VPt5 (P4/mmm)

VPt5 was derived from CrPt5 (P4/mmm) by replacing Cr by V.

GPAW relaxed the cell in PBEsol, with GPAW's PBE PAW data sets, plane waves to 550 eV, Gaussian smearing of 0.1 eV. A copy was also relaxed with the machine-learned potential PET-OMat-S, r2SCAN (VASP) and MS1 (VASP).

Computing times, on virtual CPUs of a shared Intel Xeon server
Method | k-points | One run
PBEsol (GPAW) | 14×14×3 | 76 s on 4 CPUs
r2SCAN (VASP) | 14×14×3 | not given
MS1 (VASP) | 14×14×3 | not given
PET-OMat-S | n/a | under 1 s on 1 CPU
One run is the wall time to compute the 6-atom cell from scratch, at fixed geometry with those k-points, plus any analysis of its bands, orbitals and charges, which differs between methods.

MS1 is a meta-GGA “made simple”, with one fitted parameter. The density of states is a broadened average over interpolated bands, and can be 20% or more from the value at the Fermi level itself.

Property | PBEsol | PET-OMat-S | r2SCAN | MS1
Formation energy (eV/atom) | −0.270 | −0.274 | −0.296 | −0.320
Volume per atom (Å³) | 14.64 | 15.18 | 14.90 | 14.44
Bulk modulus (GPa) | n/a | 230 | n/a | n/a
Density of states at E_F (states/eV per atom) | 1.16 | n/a | 1.12 | 1.08
Highest phonon at Γ (cm⁻¹) | n/a | 262 | 287 | n/a

It has no band gap in PBEsol, and the states at the Fermi level are mainly Pt d.

At 0 K, r2SCAN finds no imaginary vibration at the zone centre.

The crystal is tetragonal, P4/mmm (No. 123), with a = 2.721 Å, c = 11.865 Å. Its sites are V 1a (0, 0, 0); Pt 1d (1/2, 1/2, 1/2), 2g (0, 0, 0.3298), 2h (1/2, 1/2, 0.1528).